Crystal record: NbP6O12 (R-3)

NbP6O12 was built from NbBi6O12 (R-3) by replacing Bi by P.

Structure relaxed by r2SCAN in the program VASP. Relaxed separately: the machine-learned potential SevenNet-l3i5.

Computing times, on virtual CPUs of a shared Intel Xeon server
Method | k-points | One run
r2SCAN (VASP) | 5×5×5 | 4.1 min on 4 CPUs
SevenNet-l3i5 | n/a | under 1 s on 1 CPU
One run is the wall time to compute the 19-atom cell from scratch, at fixed geometry with those k-points, plus any analysis of its bands, orbitals and charges, which differs between methods.

The formation energy's elemental references include orthorhombic P. The density of states is a broadened average over interpolated bands, and can be 20% or more from the value at the Fermi level itself.

The crystal is trigonal, R-3 (No. 148, hexagonal axes), with a = 10.397 Å, c = 9.302 Å. Its sites are O 18f (0.1666, 0.0382, 0.130), 18f (0.1194, 0.1546, 0.345); Nb 3a (0, 0, 0); P 18f (0.1811, 0.0411, 0.301).

Property | r2SCAN | SevenNet-l3i5
Formation energy (eV/atom) | −1.876 | −1.777
Volume per atom (Å³) | 15.28 | 19.89
Density of states within 0.4 eV of E_F (states/eV per atom) | 0.29 | n/a

It has no band gap in r2SCAN, and the states at the Fermi level are mainly O p and P p. The hybrid HSE06 in the program VASP has no result, as it failed a test of convergence.

At 0 K, SevenNet-l3i5 finds almost no stiffness against one strain.